Relaxed structures: W3Mo

In W3Mo, every Mo atom was replaced by Ti or Ta. Each began in the structure of W3Mo, and the atoms and the lattice relaxed within its symmetry.

W3Mo (Pm-3n), relaxed in r2SCAN (VASP):
{"group": "Pm-3n", "cell": {"a": 5.054}, "sites": [["Mo", "2a", 0, 0, 0], ["W", "6c", 0, 0.5, 0.25]]}

W3Mo (Pm-3n), relaxed in LDA (GPAW):
{"group": "Pm-3n", "cell": {"a": 4.987}, "sites": [["Mo", "2a", 0, 0, 0], ["W", "6c", 0, 0.5, 0.25]]}

W3Mo (Pm-3n), relaxed in OFR2 (VASP):
{"group": "Pm-3n", "cell": {"a": 5.032}, "sites": [["Mo", "2a", 0, 0, 0], ["W", "6c", 0, 0.5, 0.25]]}

W3Mo (Pm-3n), relaxed in revTPSS (VASP):
{"group": "Pm-3n", "cell": {"a": 5.039}, "sites": [["Mo", "2a", 0, 0, 0], ["W", "6c", 0, 0.5, 0.25]]}

W3Ti (Pm-3n), relaxed in r2SCAN (VASP):
{"group": "Pm-3n", "cell": {"a": 5.056}, "sites": [["Ti", "2a", 0, 0, 0], ["W", "6c", 0, 0.5, 0.25]]}

W3Ti (Pm-3n), relaxed in PBEsol (VASP):
{"group": "Pm-3n", "cell": {"a": 5.023}, "sites": [["Ti", "2a", 0, 0, 0], ["W", "6c", 0, 0.5, 0.25]]}

W3Ti (Pm-3n), relaxed in LDA (GPAW):
{"group": "Pm-3n", "cell": {"a": 4.981}, "sites": [["Ti", "2a", 0, 0, 0], ["W", "6c", 0, 0.5, 0.25]]}

W3Ti (Pm-3n), relaxed in OFR2 (VASP):
{"group": "Pm-3n", "cell": {"a": 5.032}, "sites": [["Ti", "2a", 0, 0, 0], ["W", "6c", 0, 0.5, 0.25]]}

W3Ta (Pm-3n), relaxed in r2SCAN (VASP):
{"group": "Pm-3n", "cell": {"a": 5.116}, "sites": [["Ta", "2a", 0, 0, 0], ["W", "6c", 0, 0.5, 0.25]]}

W3Ta (Pm-3n), relaxed in LDA (GPAW):
{"group": "Pm-3n", "cell": {"a": 5.047}, "sites": [["Ta", "2a", 0, 0, 0], ["W", "6c", 0, 0.5, 0.25]]}

W3Ta (Pm-3n), relaxed in OFR2 (VASP):
{"group": "Pm-3n", "cell": {"a": 5.093}, "sites": [["Ta", "2a", 0, 0, 0], ["W", "6c", 0, 0.5, 0.25]]}

W3Ta (Pm-3n), relaxed in revTPSS (VASP):
{"group": "Pm-3n", "cell": {"a": 5.097}, "sites": [["Ta", "2a", 0, 0, 0], ["W", "6c", 0, 0.5, 0.25]]}
